Relaxed structures: Fe6Co6PtNi

A uniaxial stress strained Fe6Co6PtNi along [100]. Positive strain is tensile. The atoms and the rest of the lattice relaxed, so that the only stress is the imposed one.

Fe6Co6PtNi (P4mm), -1.5% uniaxial strain along [100], spin-polarized, relaxed in PBE:
{"group": "Pmm2", "cell": {"a": 2.81, "b": 2.866, "c": 20.438}, "sites": [["Co", "1d", 0.5, 0.5, 0.2139], ["Co", "1d", 0.5, 0.5, 0.3536], ["Co", "1d", 0.5, 0.5, 0.4924], ["Co", "1d", 0.5, 0.5, 0.6286], ["Co", "1d", 0.5, 0.5, 0.7999], ["Co", "1d", 0.5, 0.5, 0.9364], ["Fe", "1a", 0, 0, 0.0041], ["Fe", "1a", 0, 0, 0.1453], ["Fe", "1a", 0, 0, 0.2841], ["Fe", "1a", 0, 0, 0.4237], ["Fe", "1a", 0, 0, 0.5637], ["Fe", "1a", 0, 0, 0.865], ["Ni", "1d", 0.5, 0.5, 0.075], ["Pt", "1a", 0, 0, 0.7143]]}

Fe6Co6PtNi (P4mm), +1.5% uniaxial strain along [100], spin-polarized, relaxed in PBE:
{"group": "Pmm2", "cell": {"a": 2.836, "b": 2.895, "c": 20.17}, "sites": [["Co", "1d", 0.5, 0.5, 0.0631], ["Co", "1d", 0.5, 0.5, 0.1999], ["Co", "1d", 0.5, 0.5, 0.3711], ["Co", "1d", 0.5, 0.5, 0.5075], ["Co", "1d", 0.5, 0.5, 0.6467], ["Co", "1d", 0.5, 0.5, 0.7868], ["Fe", "1a", 0, 0, 0.1351], ["Fe", "1a", 0, 0, 0.4358], ["Fe", "1a", 0, 0, 0.5763], ["Fe", "1a", 0, 0, 0.7163], ["Fe", "1a", 0, 0, 0.8553], ["Fe", "1a", 0, 0, 0.9956], ["Ni", "1d", 0.5, 0.5, 0.9251], ["Pt", "1a", 0, 0, 0.2854]]}

Fe6Co6PtNi (P4mm), +3% uniaxial strain along [100], spin-polarized, relaxed in PBE:
{"group": "Pmm2", "cell": {"a": 2.819, "b": 2.938, "c": 20.042}, "sites": [["Co", "1d", 0.5, 0.5, 0.063], ["Co", "1d", 0.5, 0.5, 0.1999], ["Co", "1d", 0.5, 0.5, 0.3708], ["Co", "1d", 0.5, 0.5, 0.5074], ["Co", "1d", 0.5, 0.5, 0.6468], ["Co", "1d", 0.5, 0.5, 0.7871], ["Fe", "1a", 0, 0, 0.1352], ["Fe", "1a", 0, 0, 0.4354], ["Fe", "1a", 0, 0, 0.5762], ["Fe", "1a", 0, 0, 0.7165], ["Fe", "1a", 0, 0, 0.8556], ["Fe", "1a", 0, 0, 0.9956], ["Ni", "1d", 0.5, 0.5, 0.9252], ["Pt", "1a", 0, 0, 0.2853]]}

Fe6Co6PtNi (P4mm), +3% uniaxial strain along [100], other dimensions held, spin-polarized, relaxed in PBE:
{"group": "Pmm2", "cell": {"a": 2.853, "b": 2.938, "c": 20.294}, "sites": [["Co", "1d", 0.5, 0.5, 0.0631], ["Co", "1d", 0.5, 0.5, 0.2], ["Co", "1d", 0.5, 0.5, 0.3709], ["Co", "1d", 0.5, 0.5, 0.5075], ["Co", "1d", 0.5, 0.5, 0.6467], ["Co", "1d", 0.5, 0.5, 0.7869], ["Fe", "1a", 0, 0, 0.1354], ["Fe", "1a", 0, 0, 0.4355], ["Fe", "1a", 0, 0, 0.5761], ["Fe", "1a", 0, 0, 0.7163], ["Fe", "1a", 0, 0, 0.8553], ["Fe", "1a", 0, 0, 0.9958], ["Ni", "1d", 0.5, 0.5, 0.9253], ["Pt", "1a", 0, 0, 0.2854]]}
